Computed properties of Ti4AlC2S (P-6m2)

This crystal was built from Hf4AlC2Se (P-6m2) by replacing Hf by Ti, then replacing Se by S.

VASP relaxed the cell in r2SCAN, with PBE PAW potentials (C, Al, S, Ti_sv), a 520 eV cutoff, Gaussian smearing of 0.1 eV. That geometry also served for RPA@r2SCAN (VASP). A copy was also relaxed with PBEsol (VASP) and the machine-learned potential PET-OMAD-S.

Computing times, on virtual CPUs of a shared Intel Xeon server
Method | k-points | One run
r2SCAN (VASP) | 14×14×3 | not given
r2SCAN (GPAW) | 14×14×3 | 2.9 min on 8 CPUs
PBEsol (VASP) | 14×14×3 | not given
r2SCAN+rVV10 (VASP) | 14×14×3 | not given
OFR2 (VASP) | 14×14×3 | not given
RPA@r2SCAN (VASP) | n/a | not given
PET-OMAD-S | n/a | under 1 s on 1 CPU
PBEsol+DMFT (w2dynamics) | 18×18×4 | not given
One run is the wall time to compute the 8-atom cell from scratch, at fixed geometry with those k-points, plus any analysis of its bands, orbitals and charges, which differs between methods. The RPA's time for a cell covers about twenty starts of its program, on the primitive cell and several k-meshes, which count as one run. DMFT's k-points and times are for primitive cells, which can have fewer atoms, and one run covers its bands and all the iterations of its loop.

The formation energy's elemental references include diamond-cubic C and the S8 molecule. The RPA's numerical error is about 5 meV per atom in a crystal with a clear gap and 15 in one without, or at times three times that, so it doesn't resolve smaller differences. The density of states is a broadened average over interpolated bands, and can be 20% or more from the value at the Fermi level itself.

Formation energy (eV/atom): r2SCAN gives −1.134, PBEsol gives −1.072, RPA@r2SCAN gives −1.063, PET-OMAD-S gives −1.075
Volume per atom (Å³): r2SCAN gives 13.22, PBEsol gives 12.89, PET-OMAD-S gives 12.87
Bulk modulus (GPa): PET-OMAD-S gives 148
Density of states at E_F (states/eV per atom): r2SCAN gives 0.27, PBEsol gives 0.29

It has no band gap in r2SCAN, and the states at the Fermi level are mainly Ti d. Dynamical mean-field theory (PBEsol+DMFT in w2dynamics; U = 3.7 eV and J = 0.57 eV on Ti d; a static U of 3 eV on S p) describes the paramagnet at 600 K. Such results depend on U and J, and some true Mott insulators stay metals. The paramagnet is a Fermi liquid. It has a mass enhancement of 1.1 and no large unscreened d moment.

At 0 K, PET-OMAD-S finds no imaginary vibration in a supercell of 32 atoms.

Hexagonal, P-6m2 (No. 187), with a = 3.132 Å, c = 12.451 Å
C 2h (1/3, 2/3, 0.2704)
Al 1e (2/3, 1/3, 0)
S 1b (0, 0, 1/2)
Ti 2i (2/3, 1/3, 0.3627), 2g (0, 0, 0.1807)